Computed properties of Ta3WSe6 (R3)

Ta3WSe6 was derived from Ta3WO6 (R3; itself made from V3MoO6 by substitution) by replacing O by Se.

How was it computed?
We optimised the atoms and lattice with plane-wave PBEsol in VASP, keeping the symmetry. We then ran the hybrid HSE06 (VASP) on the result. For comparison we relaxed it with the machine-learned potential PET-OMAD-S.

Computing times, on virtual CPUs of a shared Intel Xeon server
Method | k-points | One run
PBEsol (VASP) | 7×7×7 | not given
r2SCAN (GPAW) | 7×7×7 | 10 min on 8 CPUs
TM (VASP) | 7×7×7 | not given
HSE06 (VASP) | 6×6×6 | not given
PET-OMAD-S | n/a | under 1 s on 1 CPU
One run is the wall time to compute the 10-atom cell from scratch, at fixed geometry with those k-points, plus any analysis of its bands, orbitals and charges, which differs between methods. HSE06 (VASP) takes its exact exchange from every second k-point along each axis.

A machine-learned potential finds that this structure, once disturbed, distorts and gains at least 48 meV per atom. HSE06 tends to make a metal's bands too wide and its moments too large, so a GGA is often nearer to measurement. The density of states is a broadened average over interpolated bands, and can be 20% or more from the value at the Fermi level itself. A review of the runs doubts the density of states, as the average over energy may be far from the value at the Fermi level itself, and can even change the other way.

Where are the atoms?
data_Ta3WSe6
_symmetry_space_group_name_H-M 'R3'
_symmetry_Int_Tables_number 146
_cell_length_a 5.991
_cell_length_b 5.991
_cell_length_c 19.036
_cell_angle_alpha 90
_cell_angle_beta 90
_cell_angle_gamma 120
loop_
_atom_site_label
_atom_site_fract_x
_atom_site_fract_y
_atom_site_fract_z
Se1 0.3234 0.3353 0.0842
Se2 0.3508 0.0013 0.2491
Ta1 0 0 0.3306
Ta2 0 0 0.1699
Ta3 0 0 0.669
W1 0 0 0.8306

What is known of its stability?
At 0 K, PET-OMAD-S finds no imaginary vibration in a supercell of 80 atoms.

What does the calculation predict?
Formation energy (eV/atom): PBEsol gives −0.461
Volume per atom (Å³): PBEsol gives 19.73, PET-OMAD-S gives 19.50
Bulk modulus (GPa): PET-OMAD-S gives 126
Density of states at E_F (states/eV per atom): PBEsol gives 0.61, HSE06 gives 0.46

It has no band gap in PBEsol, and the states at the Fermi level are mainly Ta d, W d and Se p. It has none in HSE06 either.